Relaxed structures: In4P2AsSb

In In4P2AsSb, every In atom was replaced by Al or Ga. Each began in the structure of In4P2AsSb, and the atoms and the lattice relaxed within its symmetry.

Ga4P2AsSb (Pmm2), held on the lattice of In4P2AsSb, relaxed in PBEsol (VASP):
{"group": "Pmm2", "cell": {"a": 4.301, "b": 8.626, "c": 6.092}, "sites": [["As", "1c", 0.5, 0, 0.9966], ["Ga", "1a", 0, 0, 0.2515], ["Ga", "1b", 0, 0.5, 0.2815], ["Ga", "2h", 0.5, 0.2376, 0.7346], ["P", "2g", 0, 0.2437, 0.4999], ["Sb", "1d", 0.5, 0.5, 0.0015]]}
